Relaxed structures: Y2Mo2O7

In Y2Mo2O7, one Mo atom in 8 was replaced by Cr or W. All runs used one cell of 44 atoms, in which the atoms and the lattice relaxed.

Cr substituting for Mo in Y2Mo2O7 (Fd-3m), 1 in 8, spin-polarized, relaxed in r2SCAN:
44
Lattice="-5.1052 -5.1052 0.0263 -5.1282 5.1282 0.0005 0.0268 0.0258 -10.2317" pbc="T T T"
O -2.122 0.042 -10.22
O -5.082 3.001 -10.219
O -7.65 2.602 -9.799
Y -3.814 1.31 -8.955
Mo -6.378 3.874 -8.955
Y -6.365 -1.243 -8.942
Cr -8.93 1.321 -8.942
O -5.106 5.146 -8.112
O -4.696 -2.552 -7.67
O -7.646 -2.522 -7.656
O -2.546 -0.381 -7.691
O -7.675 0.428 -7.67
O -5.506 2.579 -7.69
O -5.092 0.032 -7.284
Y -6.327 -3.8 -6.422
Mo -3.825 -1.281 -6.413
Y -8.922 -1.2 -6.423
Mo -6.405 1.299 -6.413
O -7.687 2.565 -5.527
O -5.096 -2.147 -5.109
O -7.271 0.027 -5.108
O -2.96 -0.013 -5.115
O -5.138 2.162 -5.112
O -5.118 5.134 -5.13
O -2.556 2.566 -4.742
Mo -6.38 -1.256 -3.827
Y -8.944 1.307 -3.826
Mo -3.828 1.296 -3.839
Y -6.393 3.861 -3.84
O -5.1 0.026 -2.935
O -2.519 0.429 -2.564
O -4.694 2.604 -2.563
O -5.49 -2.541 -2.546
O -7.666 -0.365 -2.545
O -7.665 2.587 -2.549
O -10.203 0.05 -2.125
Mo -6.355 -3.811 -1.24
Y -3.837 -1.309 -1.231
Mo -8.935 -1.23 -1.239
Y -6.433 1.288 -1.231
O -2.562 2.562 -0.395
O -5.085 -2.94 0.016
O -8.064 0.041 0.016
O -5.113 0.011 0.004

Cr substituting for Mo in Y2Mo2O7 (Fd-3m), 1 in 8, spin-polarized, relaxed in PBEsol:
44
Lattice="-5.0781 -5.0781 0.0227 -5.0965 5.0965 -0.0001 0.0226 0.0228 -10.1716" pbc="T T T"
O -5.058 2.968 -10.166
O -7.614 2.576 -9.747
Y -6.334 -1.241 -8.892
Cr -8.882 1.307 -8.893
Y -3.795 1.298 -8.904
Mo -6.343 3.846 -8.904
O -10.151 0.039 -8.039
O -7.606 -2.513 -7.616
O -4.675 -2.545 -7.631
O -2.532 -0.373 -7.642
O -7.638 0.417 -7.631
O -5.466 2.561 -7.642
O -5.072 0.021 -7.248
Y -6.293 -3.783 -6.389
Mo -3.804 -1.279 -6.382
Y -8.875 -1.2 -6.389
Mo -6.372 1.288 -6.382
O -7.637 2.553 -5.483
O -5.071 -2.143 -5.082
O -7.236 0.022 -5.082
O -2.945 -0.009 -5.085
O -5.103 2.147 -5.085
O -5.088 5.101 -5.102
O -2.541 2.552 -4.717
Mo -6.346 -1.253 -3.806
Y -8.894 1.295 -3.807
Mo -3.806 1.287 -3.818
Y -6.355 3.835 -3.819
O -5.072 0.021 -2.922
O -2.51 0.426 -2.551
O -4.668 2.583 -2.551
O -5.455 -2.528 -2.531
O -7.62 -0.362 -2.532
O -7.621 2.568 -2.535
O -10.151 0.039 -2.131
Mo -6.319 -3.794 -1.232
Y -3.815 -1.306 -1.223
Mo -8.887 -1.226 -1.232
Y -6.398 1.278 -1.224
O -7.619 -2.527 -0.366
O -5.052 -2.923 0.018
O -8.015 0.04 0.018
O -5.085 0.008 0.002
O -2.148 0.011 0.006

W substituting for Mo in Y2Mo2O7 (Fd-3m), 1 in 8, spin-polarized, relaxed in r2SCAN:
{"group": "P2/m", "cell": {"a": 7.286, "b": 7.241, "c": 10.274, "beta": 90.42}, "sites": [["Mo", "1a", 0, 0, 0], ["Mo", "1f", 0, 0.5, 0.5], ["Mo", "1h", 0.5, 0.5, 0.5], ["Mo", "4o", 0.2469, 0.2502, 0.2508], ["O", "2m", 0.2461, 0, 0.3393], ["O", "2m", 0.2507, 0, 0.6253], ["O", "2m", 0.2566, 0, 0.9164], ["O", "2n", 0.2505, 0.5, 0.5873], ["O", "2n", 0.2513, 0.5, 0.8753], ["O", "2n", 0.2525, 0.5, 0.1614], ["O", "4o", 0.0307, 0.212, 0.1275], ["O", "4o", 0.0364, 0.2893, 0.3753], ["O", "4o", 0.46, 0.2069, 0.1223], ["O", "4o", 0.4621, 0.2879, 0.3739], ["W", "1d", 0.5, 0, 0], ["Y", "1b", 0, 0.5, 0], ["Y", "1c", 0, 0, 0.5], ["Y", "1e", 0.5, 0.5, 0], ["Y", "1g", 0.5, 0, 0.5], ["Y", "4o", 0.2486, 0.2521, 0.7478]]}

W substituting for Mo in Y2Mo2O7 (Fd-3m), 1 in 8, spin-polarized, relaxed in PBEsol:
{"group": "P2/m", "cell": {"a": 7.24, "b": 7.205, "c": 10.215, "beta": 90.34}, "sites": [["Mo", "1a", 0, 0, 0], ["Mo", "1f", 0, 0.5, 0.5], ["Mo", "1h", 0.5, 0.5, 0.5], ["Mo", "4o", 0.2469, 0.2502, 0.2508], ["O", "2m", 0.2466, 0, 0.3395], ["O", "2m", 0.2507, 0, 0.6256], ["O", "2m", 0.2549, 0, 0.9174], ["O", "2n", 0.2506, 0.5, 0.5887], ["O", "2n", 0.2516, 0.5, 0.8752], ["O", "2n", 0.252, 0.5, 0.1608], ["O", "4o", 0.0311, 0.2131, 0.1269], ["O", "4o", 0.0356, 0.2879, 0.3751], ["O", "4o", 0.4592, 0.2072, 0.123], ["O", "4o", 0.4623, 0.2872, 0.3741], ["W", "1d", 0.5, 0, 0], ["Y", "1b", 0, 0.5, 0], ["Y", "1c", 0, 0, 0.5], ["Y", "1e", 0.5, 0.5, 0], ["Y", "1g", 0.5, 0, 0.5], ["Y", "4o", 0.248, 0.2528, 0.7472]]}
